Rb4TlH5 (R-3m)

This crystal was built from Rb4KH5 (R-3m) by replacing K by Tl.

We optimised the atoms and lattice with plane-wave HSE06 in VASP, keeping the symmetry. We then ran TPSS (VASP) on the result. For comparison we relaxed it with r2SCAN (VASP) and the machine-learned potential SevenNet-0.

Computing times, on virtual CPUs of a shared Intel Xeon server
Method | k-points | One run
HSE06 (VASP) | 4×4×4 | 7.1 min on 16 CPUs
r2SCAN (VASP) | 6×6×6 | 2.8 min on 2 CPUs
TPSS (VASP) | 6×6×6 | 13 min on 1 CPU
HSEsol (VASP) | 4×4×4 | 5.3 min on 16 CPUs
SevenNet-0 | n/a | under 1 s on 1 CPU
One run is the wall time to compute the 10-atom cell from scratch, at fixed geometry with those k-points, plus any analysis of its bands, orbitals and charges, which differs between methods. Semilocal runs correct the energies, forces and stresses of HSE06 (VASP) for a coarse k-mesh, and a single run's time leaves them out.

A machine-learned potential finds that this structure, once disturbed, distorts and gains at least 36 meV per atom. Spin-orbit coupling is left out of the properties listed below, though the crystal holds Tl. The HSE06 k-mesh is coarse, which can put its gap about 0.05 eV off.

The crystal is trigonal, R-3m (No. 166, hexagonal axes), with a = 4.211 Å, c = 50.235 Å. Its sites are H 3b (0, 0, 1/2), 6c (0, 0, 0.0971), 6c (0, 0, 0.3047); Tl 3a (0, 0, 0); Rb 6c (0, 0, 0.2015), 6c (0, 0, 0.3956). Rb has 6 H at 2.96 to 2.99 Å; Tl has 6 H at 2.82 Å.

Property | Method and value
Band gap (eV) | HSE06 gives 1.20, r2SCAN gives 0.72, TPSS gives 0.88
Formation energy (eV/atom) | HSE06 gives −0.041, r2SCAN gives −0.110, SevenNet-0 gives −0.054
Volume per atom (Å³) | HSE06 gives 25.71, r2SCAN gives 25.22, SevenNet-0 gives 25.69
Harmonic-mean electron mass (m_e) | r2SCAN gives 0.745
Harmonic-mean hole mass (m_e) | r2SCAN gives 0.75

In HSE06 the gap is indirect; the valence edge is mainly H s and Tl s; the conduction edge is mainly Tl p. PBEsol in the program VASP disagrees on the band gap, giving 0.14 eV.

At 0 K, SevenNet-0 finds it unstable, with imaginary vibration at the zone centre (down to 183i cm⁻¹).